Computed properties of TaVAu6 (Cmmm)

TaVAu6 was modelled from TaNi3 (I4/mmm) by replacing 50% of the Ta by V in an ordered pattern, then replacing Ni by Au.

The DFT code relaxed the cell in r2SCAN, with the DFT code's soft PAW datasets, plane waves to 500 eV, Gaussian smearing of 0.1 eV. A copy was also relaxed with the hybrid HSE06 and PBEsol.

Computing times, on virtual CPUs of a shared AMD EPYC server
Method | k-points | One run
r2SCAN | 9×9×8 | 2.6 min on 2 CPUs
PBEsol | 9×9×8 | 87 s on 2 CPUs
r2SCAN (second run) | 9×9×8 | 2.1 min on 2 CPUs
HSEsol | 7×7×7 | 59 s on 16 CPUs
HSE06 | 7×7×7 | 66 s on 16 CPUs
PBEsol+DMFT (w2dynamics) | 8×8×6 | not given
One run is the wall time to compute the 8-atom cell from scratch, at fixed geometry with those k-points, plus any analysis of its bands, orbitals and charges, which differs between methods. DMFT's k-points and times are for primitive cells, which can have fewer atoms, and one run covers its bands and all the iterations of its loop.

r2SCAN tends to overstate a metal's moments. HSE06 tends to make a metal's bands too wide and its moments too large, so a GGA is often nearer to measurement. The density of states is a broadened average over interpolated bands, and can be 20% or more from the value at the Fermi level itself. Bulk TaVAu6 was computed with parallel spins. At its relaxed geometry under PBEsol, the lower of two antiparallel starts ends within 15 meV per magnetic atom, so the true order is left open.

The crystal is orthorhombic (Cmmm). Its primitive cell in fractional coordinates:
a, b, c = 4.893, 4.893, 5.933 Å; α, β, γ = 90°, 90°, 74.72°
Au 0.5 0.5 0
Au 0 0 0.5
Au 0.5 0 0.252
Au 0 0.5 0.748
Au 0 0.5 0.252
Au 0.5 0 0.748
V 0 0 0
Ta 0.5 0.5 0.5

Property | r2SCAN | HSE06 | PBEsol
Formation energy (eV/atom) | −0.021 | −0.066 | 0.000
Spin moment per atom (μB) | 0.28 | 0.29 | 0.25
Volume per atom (Å³) | 17.13 | 17.26 | 16.65
Bulk modulus (GPa) | n/a | n/a | 185
Density of states at E_F (states/eV per atom) | 0.54 | 0.26 | 0.71
Shear modulus (GPa) | n/a | n/a | 52

It has no band gap in r2SCAN. It has none in HSEsol or HSE06 either. The machine-learned potential SevenNet-0 disagrees on the shear modulus, giving 18 GPa. Dynamical mean-field theory (PBEsol+DMFT in w2dynamics; U = 4.9 eV and J = 0.64 eV on V d) describes the paramagnet at 600 K. Such results depend on U and J. The paramagnet is a bad metal, in which d electrons of V scatter too strongly to form quasiparticles, so it has no mass enhancement. It has unscreened d moments of up to 3.0 μB.

At 0 K, r2SCAN finds no imaginary vibration at the zone centre, though HSE06 finds it unstable, with imaginary vibration at the zone centre (down to 26i cm⁻¹).